Relaxed structures: AgAl5

One point defect at a time was put into AgAl5: Al vacancy (site 3 of 3); H interstitial. The perfect cell has 24 atoms. Its lattice was held, and the atoms relaxed.

AgAl5 (P4/mmm), relaxed in r2SCAN:
{"group": "P4/mmm", "cell": {"a": 2.86, "c": 11.843}, "sites": [["Ag", "1a", 0, 0, 0], ["Al", "1d", 0.5, 0.5, 0.5], ["Al", "2g", 0, 0, 0.3343], ["Al", "2h", 0.5, 0.5, 0.169]]}

A neutral Al vacancy (site 3 of 3) in AgAl5 (P4/mmm), 24-atom cell, relaxed in r2SCAN:
{"group": "I4mm", "cell": {"a": 5.719, "c": 23.686}, "sites": [["Ag", "8c", 0.2489, 0.2489, 0.2515], ["Al", "2a", 0, 0, 0.1686], ["Al", "2a", 0, 0, 0.5005], ["Al", "2a", 0, 0, 0.6668], ["Al", "2a", 0, 0, 0.8332], ["Al", "2a", 0, 0, 0.9985], ["Al", "4b", 0, 0.5, 0.0002], ["Al", "4b", 0, 0.5, 0.1671], ["Al", "4b", 0, 0.5, 0.3339], ["Al", "8c", 0.245, 0.245, 0.4151], ["Al", "8c", 0.2493, 0.2493, 0.0829]]}

A neutral Al vacancy (site 3 of 3) in AgAl5 (P4/mmm), 24-atom cell, relaxed in PBEsol:
{"group": "I4mm", "cell": {"a": 5.747, "c": 23.55}, "sites": [["Ag", "8c", 0.2484, 0.2484, 0.2517], ["Al", "2a", 0, 0, 0.1704], ["Al", "2a", 0, 0, 0.5003], ["Al", "2a", 0, 0, 0.6688], ["Al", "2a", 0, 0, 0.8317], ["Al", "2a", 0, 0, 0.9982], ["Al", "4b", 0, 0.5, 0], ["Al", "4b", 0, 0.5, 0.169], ["Al", "4b", 0, 0.5, 0.3319], ["Al", "8c", 0.2445, 0.2445, 0.4138], ["Al", "8c", 0.2493, 0.2493, 0.0836]]}

A neutral H interstitial in AgAl5 (P4/mmm), 24-atom cell, relaxed in r2SCAN:
{"group": "Imm2", "cell": {"a": 5.719, "b": 5.719, "c": 23.686}, "sites": [["Ag", "4d", 0, 0.2501, 0.0092], ["Ag", "4d", 0, 0.2526, 0.5059], ["Al", "4c", 0.2381, 0, 0.5888], ["Al", "4c", 0.2454, 0.5, 0.7602], ["Al", "4c", 0.2489, 0, 0.9239], ["Al", "4c", 0.2492, 0.5, 0.9235], ["Al", "4c", 0.2494, 0, 0.0929], ["Al", "4c", 0.2495, 0, 0.7583], ["Al", "4d", 0, 0.237, 0.1791], ["Al", "4d", 0, 0.248, 0.6751], ["Al", "4d", 0, 0.2484, 0.8417], ["Al", "4d", 0, 0.2511, 0.3412], ["H", "2b", 0, 0.5, 0.1335]]}

A neutral H interstitial in AgAl5 (P4/mmm), 24-atom cell, relaxed in PBEsol:
{"group": "Imm2", "cell": {"a": 5.747, "b": 5.747, "c": 23.55}, "sites": [["Ag", "4d", 0, 0.2499, 0.0091], ["Ag", "4d", 0, 0.2532, 0.5059], ["Al", "4c", 0.2382, 0, 0.587], ["Al", "4c", 0.2446, 0.5, 0.7603], ["Al", "4c", 0.2486, 0, 0.9255], ["Al", "4c", 0.2491, 0.5, 0.9252], ["Al", "4c", 0.2493, 0, 0.0913], ["Al", "4c", 0.2494, 0, 0.7582], ["Al", "4d", 0, 0.2359, 0.1787], ["Al", "4d", 0, 0.2478, 0.6743], ["Al", "4d", 0, 0.2481, 0.8424], ["Al", "4d", 0, 0.2513, 0.3418], ["H", "2b", 0, 0.5, 0.1331]]}
